Relaxed structures: MnFeSi

In MnFeSi, every Fe atom was replaced by Co, Ni, Cu or Ru. Each began in the structure of MnFeSi, and the atoms and the lattice relaxed within its symmetry.

MnFeSi (Cm), spin-polarized, relaxed in r2SCAN:
{"group": "Cm", "cell": {"a": 6.752, "b": 3.899, "c": 4.791, "beta": 90.04}, "sites": [["Fe", "2a", 0.0001, 0, 0.5013], ["Fe", "2a", 0.3329, 0, 0.1789], ["Mn", "2a", 0.1664, 0.5, 0.8382], ["Mn", "2a", 0.4998, 0.5, 0], ["Si", "2a", 0.167, 0.5, 0.3327], ["Si", "2a", 0.3338, 0, 0.6779]]}

MnCoSi (Cm), spin-polarized, not the ground state, relaxed in r2SCAN (doubtful):
{"group": "Cm", "cell": {"a": 11.803, "b": 3.92, "c": 6.812, "beta": 125.07}, "sites": [["Co", "2a", 0.0909, 0.5, 0.2591], ["Co", "2a", 0.0924, 0, 0.758], ["Co", "2a", 0.2488, 0.5, 0.7474], ["Co", "2a", 0.2513, 0, 0.2519], ["Mn", "2a", 0.0004, 0, 0.0009], ["Mn", "2a", 0.4173, 0, 0.7487], ["Mn", "2a", 0.4176, 0.5, 0.2546], ["Mn", "2a", 0.4972, 0, 0.4972], ["Si", "2a", 0.1641, 0, 0.4962], ["Si", "2a", 0.165, 0.5, 0.9984], ["Si", "2a", 0.3415, 0, 0.0079], ["Si", "2a", 0.3426, 0.5, 0.5087]]}

MnCuSi (Cm), spin-polarized, relaxed in r2SCAN:
{"group": "Cm", "cell": {"a": 11.348, "b": 3.647, "c": 8.164, "beta": 119.42}, "sites": [["Cu", "2a", 0.1658, 0.5, 0.9945], ["Cu", "2a", 0.1698, 0, 0.4943], ["Cu", "2a", 0.2439, 0.5, 0.7559], ["Cu", "2a", 0.2477, 0, 0.2543], ["Mn", "2a", 0.0002, 0, 0.988], ["Mn", "2a", 0.0024, 0.5, 0.4778], ["Mn", "2a", 0.347, 0, 0.0285], ["Mn", "2a", 0.3482, 0.5, 0.5301], ["Si", "2a", 0.0958, 0, 0.7464], ["Si", "2a", 0.0993, 0.5, 0.2528], ["Si", "2a", 0.4021, 0, 0.7581], ["Si", "2a", 0.407, 0.5, 0.2484]]}

MnRuSi (Cm), held on the lattice of MnFeSi, spin-polarized, relaxed in PBEsol:
{"group": "Cm", "cell": {"a": 6.726, "b": 3.889, "c": 4.782, "beta": 90.01}, "sites": [["Mn", "2a", 0.0002, 0, 0.0089], ["Mn", "2a", 0.1666, 0.5, 0.1606], ["Ru", "2a", 0.3332, 0, 0.8252], ["Ru", "2a", 0.4999, 0.5, 0.4956], ["Si", "2a", 0.1667, 0.5, 0.6679], ["Si", "2a", 0.3334, 0, 0.3128]]}

MnRuSi (Cm), held on the lattice of MnFeSi, spin-polarized, relaxed in r2SCAN:
{"group": "Cm", "cell": {"a": 6.752, "b": 3.899, "c": 4.791, "beta": 90.04}, "sites": [["Mn", "2a", 0.1665, 0.5, 0.8387], ["Mn", "2a", 0.4999, 0.5, 0.9928], ["Ru", "2a", 0, 0, 0.5052], ["Ru", "2a", 0.3332, 0, 0.174], ["Si", "2a", 0.1668, 0.5, 0.333], ["Si", "2a", 0.3336, 0, 0.6855]]}
